Relaxed structures: MnZrO3

In MnZrO3, a fraction x of the Zr atoms was replaced by Sn. Every composition used one cell of 10 atoms with 2 of these sites, and the atoms and the lattice relaxed.

MnZrO3 (R3c), spin-polarized, not the ground state, relaxed in PBE (VASP):
{"group": "R3c", "cell": {"a": 5.431, "c": 14.567}, "sites": [["Mn", "6a", 0, 0, 0.4843], ["O", "18b", 0.0415, 0.3525, 0.2711], ["Zr", "6a", 0, 0, 0.2031]]}

Mn2ZrSnO6 (R3), spin-polarized, not the ground state, relaxed in PBE (VASP):
{"group": "R3", "cell": {"a": 5.431, "c": 14.442}, "sites": [["Mn", "3a", 0, 0, 0.4853], ["Mn", "3a", 0, 0, 0.9802], ["O", "9b", 0.0432, 0.3515, 0.2713], ["O", "9b", 0.0432, 0.6902, 0.7727], ["Sn", "3a", 0, 0, 0.2005], ["Zr", "3a", 0, 0, 0.703]]}
